Relaxed structures: HgS

Films of HgS with (100) faces were cut to different thicknesses. Each has the bulk's composition, and bare surfaces. The in-plane lattice was held at the bulk's, and all atoms relaxed.

HgS (Pmmn), relaxed in HSE06 (VASP):
{"group": "Pmmn", "origin": 2, "cell": {"a": 4.214, "b": 13.162, "c": 6.185}, "sites": [["Hg", "2a", 0.25, 0.25, 0.1056], ["Hg", "4e", 0.25, 0.6135, 0.4197], ["S", "2b", 0.25, 0.75, 0.1343], ["S", "4e", 0.25, 0.094, 0.3537]]}

The (100) surface of HgS (Pmmn), 4.2 Å film, relaxed in HSE06 (VASP):
12
Lattice="13.151 0 0 0 6.1906 0 0 0 15.0936" pbc="T T F"
S 4.296 2.123 6.341
S 8.855 2.123 6.341
S 0 0.666 6.626
Hg 6.575 1.314 6.7
Hg 1.729 2.096 7.495
Hg 11.422 2.096 7.495
Hg 4.846 4.094 7.598
Hg 8.305 4.094 7.598
Hg 0 4.877 8.394
S 6.575 5.525 8.468
S 2.279 4.067 8.752
S 10.871 4.067 8.752

The (100) surface of HgS (Pmmn), 4.2 Å film, relaxed in PBEsol (VASP):
12
Lattice="12.9984 0 0 0 6.1795 0 0 0 15.0936" pbc="T T F"
S 4.246 2.147 6.351
S 8.752 2.147 6.351
S 0 0.654 6.566
Hg 6.499 1.3 6.802
Hg 1.735 2.067 7.448
Hg 11.263 2.067 7.448
Hg 4.764 4.112 7.645
Hg 8.235 4.112 7.645
Hg 0 4.879 8.292
S 6.499 5.526 8.528
S 2.253 4.032 8.743
S 10.745 4.032 8.743

The (100) surface of HgS (Pmmn), 4.2 Å film, relaxed in r2SCAN (VASP):
12
Lattice="13.3178 0 0 0 6.0997 0 0 0 15.0936" pbc="T T F"
S 4.335 2.032 6.343
S 8.983 2.032 6.343
S 0 0.658 6.615
Hg 6.659 1.32 6.59
Hg 1.68 2.112 7.532
Hg 11.637 2.112 7.532
Hg 4.978 3.987 7.561
Hg 8.339 3.987 7.561
Hg 0 4.78 8.503
S 6.659 5.442 8.478
S 2.324 4.068 8.751
S 10.994 4.068 8.751

The (100) surface of HgS (Pmmn), 6.3 Å film, relaxed in HSE06 (VASP):
18
Lattice="13.151 0 0 0 6.1906 0 0 0 17.1872" pbc="T T F"
S 0 0.715 6.381
S 4.467 2.466 6.41
S 8.684 2.466 6.41
Hg 6.575 1.226 6.835
Hg 2.081 1.928 6.771
Hg 11.07 1.928 6.771
S 1.985 3.899 8.594
S 11.166 3.899 8.594
Hg 4.553 3.963 8.594
Hg 8.598 3.963 8.594
Hg 0 5.493 8.594
S 6.575 5.496 8.594
Hg 6.575 1.226 10.352
Hg 2.081 1.928 10.417
Hg 11.07 1.928 10.417
S 0 0.715 10.806
S 4.467 2.466 10.778
S 8.684 2.466 10.778

The (100) surface of HgS (Pmmn), 6.3 Å film, relaxed in PBEsol (VASP):
18
Lattice="12.9984 0 0 0 6.1795 0 0 0 17.1872" pbc="T T F"
S 0 0.684 6.377
S 4.414 2.482 6.409
S 8.585 2.482 6.409
Hg 2.046 1.918 6.814
Hg 10.952 1.918 6.814
Hg 6.499 1.24 6.896
S 1.949 3.887 8.594
Hg 4.517 3.929 8.594
Hg 8.482 3.929 8.594
S 11.049 3.887 8.594
Hg 0 5.516 8.594
S 6.499 5.487 8.594
Hg 6.499 1.24 10.292
Hg 2.046 1.918 10.373
Hg 10.952 1.918 10.373
S 0 0.684 10.811
S 4.414 2.482 10.778
S 8.585 2.482 10.778

The (100) surface of HgS (Pmmn), 6.3 Å film, relaxed in r2SCAN (VASP):
18
Lattice="13.3178 0 0 0 6.0997 0 0 0 17.1872" pbc="T T F"
S 0 0.697 6.36
S 4.503 2.416 6.399
S 8.815 2.416 6.399
Hg 6.659 1.256 6.837
Hg 2.105 1.875 6.793
Hg 11.212 1.875 6.793
S 2.031 3.875 8.594
Hg 4.62 3.91 8.594
Hg 8.698 3.91 8.594
S 11.287 3.875 8.594
Hg 0 5.418 8.594
S 6.659 5.409 8.594
Hg 6.659 1.256 10.35
Hg 2.105 1.875 10.394
Hg 11.212 1.875 10.394
S 0 0.697 10.827
S 4.503 2.416 10.788
S 8.815 2.416 10.788

The (100) surface of HgS (Pmmn), 8.4 Å film, relaxed in HSE06 (VASP):
24
Lattice="13.151 0 0 0 6.1906 0 0 0 19.2807" pbc="T T F"
S 0 0.713 6.255
S 4.498 2.258 6.407
S 8.653 2.258 6.407
Hg 2.081 1.854 6.877
Hg 11.07 1.854 6.877
Hg 6.575 0.989 7.062
Hg 0 5.212 8.121
Hg 4.704 3.776 8.436
Hg 8.447 3.776 8.436
S 2.038 3.835 8.592
S 11.113 3.835 8.592
S 6.575 5.4 8.797
S 0 0.79 10.484
S 4.538 2.355 10.689
S 8.613 2.355 10.689
Hg 1.871 2.414 10.845
Hg 11.28 2.414 10.845
Hg 6.575 0.979 11.16
Hg 0 5.202 12.219
Hg 4.494 4.336 12.404
Hg 8.657 4.336 12.404
S 2.077 3.933 12.873
S 11.074 3.933 12.873
S 6.575 5.478 13.025
